Relaxed structures: Ba2ZrTiO6

In Ba2ZrTiO6, one Ti atom in 4 was replaced by Nb, In or Hf. All runs used one cell of 40 atoms, in which the atoms and the lattice relaxed.

Nb substituting for Ti in Ba2ZrTiO6 (Fm-3m), 1 in 4, spin-polarized, relaxed in PBEsol:
{"group": "Pm-3m", "cell": {"a": 8.172}, "sites": [["Ba", "8g", 0.2534, 0.2534, 0.2534], ["Nb", "1a", 0, 0, 0], ["O", "6e", 0, 0, 0.2436], ["O", "6f", 0.2435, 0.5, 0.5], ["O", "12h", 0, 0.2566, 0.5], ["Ti", "3c", 0, 0.5, 0.5], ["Zr", "1b", 0.5, 0.5, 0.5], ["Zr", "3d", 0, 0, 0.5]]}

Hf substituting for Ti in Ba2ZrTiO6 (Fm-3m), 1 in 4, relaxed in PBEsol:
{"group": "Pm-3m", "cell": {"a": 8.195}, "sites": [["Ba", "8g", 0.2524, 0.2524, 0.2524], ["Hf", "1a", 0, 0, 0], ["O", "6e", 0, 0, 0.2504], ["O", "6f", 0.2436, 0.5, 0.5], ["O", "12h", 0, 0.2582, 0.5], ["Ti", "3c", 0, 0.5, 0.5], ["Zr", "1b", 0.5, 0.5, 0.5], ["Zr", "3d", 0, 0, 0.5]]}
